Orthorhombic HfNbW2O8 from first principles

This crystal was derived from HfNb3O8 (Pmmm; itself made from NbO2 by substitution) by replacing 66.7% of the Nb by W in an ordered pattern.

How was it computed?
We optimised the atoms and lattice with plane-wave PBEsol in VASP, keeping the symmetry.

Computing times, on virtual CPUs of a shared server
Method | k-points | One run
PBEsol (VASP) | 11×5×5 | 2.6 min on 2 CPUs
r2SCAN (VASP) | 11×5×5 | 5.1 min on 2 CPUs
One run is the wall time to compute the 12-atom cell from scratch, at fixed geometry with those k-points, plus any analysis of its bands, orbitals and charges, which differs between methods.

The density of states is a broadened average over interpolated bands, and can be 20% or more from the value at the Fermi level itself.

Where are the atoms?
{"space_group": "Pmmm (No. 47)", "abc_angstrom": [2.861, 6.915, 7.028], "angles": [90, 90, 90], "sites": [["O", "2q", 0, 0, 0.2949], ["O", "2p", 0.5, 0.2818, 0.5], ["O", "2r", 0, 0.5, 0.2088], ["O", "2o", 0.5, 0.2132, 0], ["W", "1d", 0.5, 0, 0.5], ["W", "1f", 0.5, 0.5, 0], ["Nb", "1g", 0, 0.5, 0.5], ["Hf", "1a", 0, 0, 0]]}

What does the calculation predict?
Property | PBEsol
Formation energy (eV/atom) | −2.431
Volume per atom (Å³) | 11.59
Density of states within 0.4 eV of E_F (states/eV per atom) | 0.49

It has no band gap in PBEsol. The machine-learned potential PET-OMat-S has no result, as it relaxes the crystal to another structure.